Relaxed structures: WMoO6

In WMoO6, every W atom was replaced by Cr or Re. Each began in the structure of WMoO6, and the atoms and the lattice relaxed within its symmetry.

CrMoO6 (P4/mmm), unstable to distortion according to a learned potential, relaxed in r2SCAN (VASP):
{"group": "P4/mmm", "cell": {"a": 3.716, "c": 7.371}, "sites": [["Cr", "1a", 0, 0, 0], ["Mo", "1b", 0, 0, 0.5], ["O", "2e", 0, 0.5, 0.5], ["O", "2f", 0, 0.5, 0], ["O", "2g", 0, 0, 0.2431]]}

ReMoO6 (P4/mmm), unstable to distortion according to a learned potential, relaxed in r2SCAN (VASP):
{"group": "P4/mmm", "cell": {"a": 3.777, "c": 7.564}, "sites": [["Mo", "1b", 0, 0, 0.5], ["O", "2e", 0, 0.5, 0.5], ["O", "2f", 0, 0.5, 0], ["O", "2g", 0, 0, 0.246], ["Re", "1a", 0, 0, 0]]}

CrMoO6 (P4/mmm), held on the lattice of WMoO6, spin-polarized, relaxed in r2SCAN (VASP):
{"group": "P4/mmm", "cell": {"a": 3.801, "c": 7.602}, "sites": [["Cr", "1a", 0, 0, 0], ["Mo", "1b", 0, 0, 0.5], ["O", "2e", 0, 0.5, 0.5], ["O", "2f", 0, 0.5, 0], ["O", "2g", 0, 0, 0.2476]]}
